Computed properties of Rb3K2AgBiSb (R3m)

Rb3K2AgBiSb was built from Rb3K2AgSb2 (R-3m) by replacing 50% of the Sb by Bi in an ordered pattern.

Method
We optimised the atoms and lattice with plane-wave HSE06 in our DFT code, keeping the symmetry. For comparison we relaxed it with r2SCAN (our DFT code), r2SCAN+SOC (our DFT code) and the machine-learned potential PET-OMAD-S+D3(BJ).

Computing times, on virtual CPUs of a shared AMD EPYC server
Method | k-points | One run
HSE06 (our DFT code) | 5×5×5 | 2.2 min on 6 CPUs
r2SCAN (our DFT code) | 5×5×5 | 86 s on 1 CPU
mBEEF (VASP) | 5×5×5 | not given
r2SCAN+SOC (our DFT code) | 5×5×5 | 2.1 min on 2 CPUs
revPBE0 (our DFT code) | 3×3×3 | 1.7 min on 2 CPUs
PET-OMAD-S+D3(BJ) | n/a | under 1 s on 1 CPU
One run is the wall time to compute the 8-atom cell from scratch, at fixed geometry with those k-points, plus any analysis of its bands, orbitals and charges, which differs between methods. Semilocal runs correct the energies, forces and stresses of revPBE0 (our DFT code) for a coarse k-mesh, and a single run's time leaves them out.

Structure
The crystal is trigonal (R3m). Its primitive cell in extended XYZ format, in Å:
8
Lattice="6.1768 0 0 -3.0884 -5.3493 0 0 3.5662 -9.93" pbc="T T T"
K 3.088 -1.783 -1.509
K 0 0 -8.477
Rb 0 0 -0.027
Rb 3.088 -1.783 -6.006
Rb 0 0 -3.928
Ag 0 -3.566 -4.908
Bi 3.088 1.783 -7.685
Sb 0 -3.566 -2.217

Properties
Band gap (eV): HSE06 gives 0.95, r2SCAN gives 0.95, r2SCAN+SOC gives 0.61
Formation energy (eV/atom): HSE06 gives −0.431, r2SCAN gives −0.502, r2SCAN+SOC gives −0.495, PET-OMAD-S+D3(BJ) gives −0.384
Volume per atom (Å³): HSE06 gives 41.01, r2SCAN gives 40.29, r2SCAN+SOC gives 40.32, PET-OMAD-S+D3(BJ) gives 35.80
Bulk modulus (GPa): PET-OMAD-S+D3(BJ) gives 17
Harmonic-mean electron mass (m_e): r2SCAN gives 0.171, r2SCAN+SOC gives 0.164
Harmonic-mean hole mass (m_e): r2SCAN+SOC gives 0.78
Shear modulus (GPa): PET-OMAD-S+D3(BJ) gives 8

In HSE06 the gap is indirect. revPBE0 typically makes a semiconductor's gap 0.6 eV too wide. The hybrid revPBE0 in our DFT code disagrees on the band gap, giving 1.52 eV.

Stability
At 0 K, HSE06 finds no imaginary vibration at the zone centre.